Relaxed structures: Sc4Au3In

Biaxial strain was applied to Sc4Au3In in the (10-10) plane. Positive strain is tensile. Indices refer to the conventional cell of the ordered crystal (R-3m). On the cubic axes of the simpler crystal in which In and Au aren't told apart, (10-10) is of the type {211}. The atoms and the rest of the lattice relaxed, so that the only stress is the imposed one.

Sc4Au3In (R-3m), relaxed in SOGGA (VASP):
{"group": "R-3m", "cell": {"a": 4.787, "c": 23.487}, "sites": [["Au", "3a", 0, 0, 0], ["Au", "6c", 0, 0, 0.2414], ["In", "3b", 0, 0, 0.5], ["Sc", "6c", 0, 0, 0.1193], ["Sc", "6c", 0, 0, 0.3707]]}

Sc4Au3In (R-3m), relaxed in HSE06 (our DFT code):
{"group": "R-3m", "cell": {"a": 4.852, "c": 23.787}, "sites": [["Au", "3a", 0, 0, 0], ["Au", "6c", 0, 0, 0.2418], ["In", "3b", 0, 0, 0.5], ["Sc", "6c", 0, 0, 0.1195], ["Sc", "6c", 0, 0, 0.3708]]}

Sc4Au3In (R-3m), relaxed in LDA (SIESTA):
{"group": "R-3m", "cell": {"a": 4.731, "c": 23.158}, "sites": [["Au", "3a", 0, 0, 0], ["Au", "6c", 0, 0, 0.2428], ["In", "3b", 0, 0, 0.5], ["Sc", "6c", 0, 0, 0.1193], ["Sc", "6c", 0, 0, 0.3705]]}

Sc4Au3In (R-3m), -2% biaxial strain in the (10-10) plane, relaxed in r2SCAN (our DFT code):
{"group": "C2/m", "cell": {"a": 8.569, "b": 4.743, "c": 8.298, "beta": 110.78}, "sites": [["Au", "2a", 0, 0, 0], ["Au", "4i", 0.2331, 0, 0.7249], ["In", "2d", 0, 0.5, 0.5], ["Sc", "4i", 0.1226, 0, 0.3579], ["Sc", "4i", 0.129, 0.5, 0.8897]]}

Sc4Au3In (R-3m), -2% biaxial strain in the (10-10) plane, relaxed in PBEsol (our DFT code):
{"group": "C2/m", "cell": {"a": 8.491, "b": 4.701, "c": 8.237, "beta": 110.93}, "sites": [["Au", "2a", 0, 0, 0], ["Au", "4i", 0.2349, 0, 0.7262], ["In", "2d", 0, 0.5, 0.5], ["Sc", "4i", 0.1223, 0, 0.3586], ["Sc", "4i", 0.1289, 0.5, 0.8892]]}

Sc4Au3In (R-3m), -2% biaxial strain in the (10-10) plane, relaxed in r2SCAN+SOC (our DFT code):
{"group": "C2/m", "cell": {"a": 8.553, "b": 4.731, "c": 8.286, "beta": 110.65}, "sites": [["Au", "2a", 0, 0, 0], ["Au", "4i", 0.2312, 0, 0.7224], ["In", "2d", 0, 0.5, 0.5], ["Sc", "4i", 0.1226, 0, 0.3567], ["Sc", "4i", 0.1292, 0.5, 0.8903]]}

Sc4Au3In (R-3m), -2% biaxial strain in the (10-10) plane, relaxed in HSE06 (our DFT code):
{"group": "C2/m", "cell": {"a": 8.578, "b": 4.755, "c": 8.321, "beta": 110.98}, "sites": [["Au", "2a", 0, 0, 0], ["Au", "4i", 0.2351, 0, 0.7277], ["In", "2d", 0, 0.5, 0.5], ["Sc", "4i", 0.1225, 0, 0.3592], ["Sc", "4i", 0.1286, 0.5, 0.8886]]}

Sc4Au3In (R-3m), -1% biaxial strain in the (10-10) plane, relaxed in r2SCAN (our DFT code):
{"group": "C2/m", "cell": {"a": 8.468, "b": 4.792, "c": 8.346, "beta": 110.08}, "sites": [["Au", "2a", 0, 0, 0], ["Au", "4i", 0.2376, 0, 0.7232], ["In", "2d", 0, 0.5, 0.5], ["Sc", "4i", 0.1205, 0, 0.3573], ["Sc", "4i", 0.1294, 0.5, 0.889]]}

Sc4Au3In (R-3m), -1% biaxial strain in the (10-10) plane, relaxed in PBEsol (our DFT code):
{"group": "C2/m", "cell": {"a": 8.393, "b": 4.749, "c": 8.279, "beta": 110.14}, "sites": [["Au", "2a", 0, 0, 0], ["Au", "4i", 0.2385, 0, 0.7247], ["In", "2d", 0, 0.5, 0.5], ["Sc", "4i", 0.1205, 0, 0.3581], ["Sc", "4i", 0.1292, 0.5, 0.8885]]}

Sc4Au3In (R-3m), -1% biaxial strain in the (10-10) plane, relaxed in r2SCAN+SOC (our DFT code):
{"group": "C2/m", "cell": {"a": 8.45, "b": 4.78, "c": 8.337, "beta": 110.03}, "sites": [["Au", "2a", 0, 0, 0], ["Au", "4i", 0.2363, 0, 0.7206], ["In", "2d", 0, 0.5, 0.5], ["Sc", "4i", 0.1202, 0, 0.3562], ["Sc", "4i", 0.1296, 0.5, 0.8895]]}

Sc4Au3In (R-3m), -1% biaxial strain in the (10-10) plane, relaxed in HSE06 (our DFT code):
{"group": "C2/m", "cell": {"a": 8.487, "b": 4.803, "c": 8.365, "beta": 110.22}, "sites": [["Au", "2a", 0, 0, 0], ["Au", "4i", 0.2389, 0, 0.7266], ["In", "2d", 0, 0.5, 0.5], ["Sc", "4i", 0.1208, 0, 0.3588], ["Sc", "4i", 0.1291, 0.5, 0.8881]]}

Sc4Au3In (R-3m), +1% biaxial strain in the (10-10) plane, relaxed in r2SCAN (our DFT code):
{"group": "C2/m", "cell": {"a": 8.304, "b": 4.889, "c": 8.449, "beta": 108.82}, "sites": [["Au", "2a", 0, 0, 0], ["Au", "4i", 0.243, 0, 0.7199], ["In", "2d", 0, 0.5, 0.5], ["Sc", "4i", 0.1176, 0, 0.3563], ["Sc", "4i", 0.1294, 0.5, 0.8878]]}

Sc4Au3In (R-3m), +1% biaxial strain in the (10-10) plane, relaxed in PBEsol (our DFT code):
{"group": "C2/m", "cell": {"a": 8.23, "b": 4.845, "c": 8.374, "beta": 108.74}, "sites": [["Au", "2a", 0, 0, 0], ["Au", "4i", 0.2431, 0, 0.7215], ["In", "2d", 0, 0.5, 0.5], ["Sc", "4i", 0.118, 0, 0.3571], ["Sc", "4i", 0.1292, 0.5, 0.8872]]}

Sc4Au3In (R-3m), +1% biaxial strain in the (10-10) plane, relaxed in r2SCAN+SOC (our DFT code):
{"group": "C2/m", "cell": {"a": 8.283, "b": 4.876, "c": 8.443, "beta": 108.81}, "sites": [["Au", "2a", 0, 0, 0], ["Au", "4i", 0.2422, 0, 0.7168], ["In", "2d", 0, 0.5, 0.5], ["Sc", "4i", 0.1171, 0, 0.3551], ["Sc", "4i", 0.1295, 0.5, 0.8881]]}

Sc4Au3In (R-3m), +1% biaxial strain in the (10-10) plane, relaxed in HSE06 (our DFT code):
{"group": "C2/m", "cell": {"a": 8.329, "b": 4.9, "c": 8.458, "beta": 108.78}, "sites": [["Au", "2a", 0, 0, 0], ["Au", "4i", 0.2442, 0, 0.7244], ["In", "2d", 0, 0.5, 0.5], ["Sc", "4i", 0.1183, 0, 0.3579], ["Sc", "4i", 0.1293, 0.5, 0.8873]]}

Sc4Au3In (R-3m), +2% biaxial strain in the (10-10) plane, relaxed in r2SCAN (our DFT code):
{"group": "C2/m", "cell": {"a": 8.229, "b": 4.937, "c": 8.502, "beta": 108.23}, "sites": [["Au", "2a", 0, 0, 0], ["Au", "4i", 0.2452, 0, 0.718], ["In", "2d", 0, 0.5, 0.5], ["Sc", "4i", 0.1163, 0, 0.3557], ["Sc", "4i", 0.1292, 0.5, 0.8872]]}

Sc4Au3In (R-3m), +2% biaxial strain in the (10-10) plane, relaxed in PBEsol (our DFT code):
{"group": "C2/m", "cell": {"a": 8.154, "b": 4.893, "c": 8.423, "beta": 108.06}, "sites": [["Au", "2a", 0, 0, 0], ["Au", "4i", 0.2451, 0, 0.7198], ["In", "2d", 0, 0.5, 0.5], ["Sc", "4i", 0.1169, 0, 0.3565], ["Sc", "4i", 0.1289, 0.5, 0.8865]]}

Sc4Au3In (R-3m), +2% biaxial strain in the (10-10) plane, relaxed in SOGGA (VASP):
{"group": "C2/m", "cell": {"a": 8.14, "b": 4.883, "c": 8.396, "beta": 108.02}, "sites": [["Au", "2a", 0, 0, 0], ["Au", "4i", 0.2453, 0, 0.7212], ["In", "2d", 0, 0.5, 0.5], ["Sc", "4i", 0.1172, 0, 0.357], ["Sc", "4i", 0.129, 0.5, 0.8866]]}

Sc4Au3In (R-3m), +2% biaxial strain in the (10-10) plane, relaxed in r2SCAN+SOC (our DFT code):
{"group": "C2/m", "cell": {"a": 8.208, "b": 4.925, "c": 8.498, "beta": 108.25}, "sites": [["Au", "2a", 0, 0, 0], ["Au", "4i", 0.2444, 0, 0.7147], ["In", "2d", 0, 0.5, 0.5], ["Sc", "4i", 0.1158, 0, 0.3544], ["Sc", "4i", 0.1292, 0.5, 0.8874]]}

Sc4Au3In (R-3m), +2% biaxial strain in the (10-10) plane, relaxed in HSE06 (our DFT code):
{"group": "C2/m", "cell": {"a": 8.262, "b": 4.949, "c": 8.512, "beta": 108.18}, "sites": [["Au", "2a", 0, 0, 0], ["Au", "4i", 0.2462, 0, 0.723], ["In", "2d", 0, 0.5, 0.5], ["Sc", "4i", 0.1172, 0, 0.3575], ["Sc", "4i", 0.1292, 0.5, 0.8868]]}

Sc4Au3In (R-3m), +2% biaxial strain in the (10-10) plane, relaxed in LDA (SIESTA):
{"group": "C2/m", "cell": {"a": 8.039, "b": 4.826, "c": 8.277, "beta": 107.97}, "sites": [["Au", "2a", 0, 0, 0], ["Au", "4i", 0.2457, 0, 0.7265], ["In", "2d", 0, 0.5, 0.5], ["Sc", "4i", 0.1175, 0, 0.3569], ["Sc", "4i", 0.1292, 0.5, 0.8875]]}

Sc4Au3In (R-3m), +2% biaxial strain in the (10-10) plane, other dimensions held, relaxed in r2SCAN (our DFT code):
{"group": "C2/m", "cell": {"a": 8.383, "b": 4.937, "c": 8.546, "beta": 109.09}, "sites": [["Au", "2a", 0, 0, 0], ["Au", "4i", 0.2434, 0, 0.718], ["In", "2d", 0, 0.5, 0.5], ["Sc", "4i", 0.1169, 0, 0.3557], ["Sc", "4i", 0.1296, 0.5, 0.8881]]}

Sc4Au3In (R-3m), +2% biaxial strain in the (10-10) plane, other dimensions held, relaxed in PBEsol (our DFT code):
{"group": "C2/m", "cell": {"a": 8.309, "b": 4.893, "c": 8.474, "beta": 109.08}, "sites": [["Au", "2a", 0, 0, 0], ["Au", "4i", 0.2437, 0, 0.7197], ["In", "2d", 0, 0.5, 0.5], ["Sc", "4i", 0.1173, 0, 0.3565], ["Sc", "4i", 0.1293, 0.5, 0.8874]]}

Sc4Au3In (R-3m), +2% biaxial strain in the (10-10) plane, other dimensions held, relaxed in r2SCAN+SOC (our DFT code):
{"group": "C2/m", "cell": {"a": 8.362, "b": 4.925, "c": 8.539, "beta": 109.05}, "sites": [["Au", "2a", 0, 0, 0], ["Au", "4i", 0.2425, 0, 0.7148], ["In", "2d", 0, 0.5, 0.5], ["Sc", "4i", 0.1165, 0, 0.3544], ["Sc", "4i", 0.1296, 0.5, 0.8884]]}

Sc4Au3In (R-3m), +2% biaxial strain in the (10-10) plane, other dimensions held, relaxed in HSE06 (our DFT code):
{"group": "C2/m", "cell": {"a": 8.404, "b": 4.949, "c": 8.559, "beta": 109.1}, "sites": [["Au", "2a", 0, 0, 0], ["Au", "4i", 0.2447, 0, 0.723], ["In", "2d", 0, 0.5, 0.5], ["Sc", "4i", 0.1176, 0, 0.3573], ["Sc", "4i", 0.1294, 0.5, 0.8876]]}
